Relaxed structures: ZnCdTe2

Superlattices of ZnCdTe2 and MgCdTe2 were built with (100) interfaces. Each has n planes of Zn and then n of Mg, and n was varied. Indices refer to the conventional cell of the ordered crystal (P-4m2). On the cubic axes of the simpler crystal in which Zn and Cd aren't told apart, (100) is of the type {110}. Each stands free: its atoms and lattice relaxed, so the two kinds of layer share one in-plane lattice. The two pure crystals are given unstrained, in the same structure.

MgZnCd2Te4 (Pmm2), 2 + 2 superlattice, relaxed in PBEsol (VASP):
{"group": "Pmm2", "cell": {"a": 4.498, "b": 18.076, "c": 6.364}, "sites": [["Cd", "1c", 0.5, 0, 0.4973], ["Cd", "1d", 0.5, 0.5, 0.5028], ["Cd", "2h", 0.5, 0.2567, 0.5011], ["Mg", "2g", 0, 0.1296, 0.9993], ["Te", "1a", 0, 0, 0.2359], ["Te", "1b", 0, 0.5, 0.2373], ["Te", "2g", 0, 0.2595, 0.238], ["Te", "2h", 0.5, 0.1278, 0.7463], ["Te", "2h", 0.5, 0.3779, 0.7764], ["Zn", "2g", 0, 0.3796, 0.0024]]}
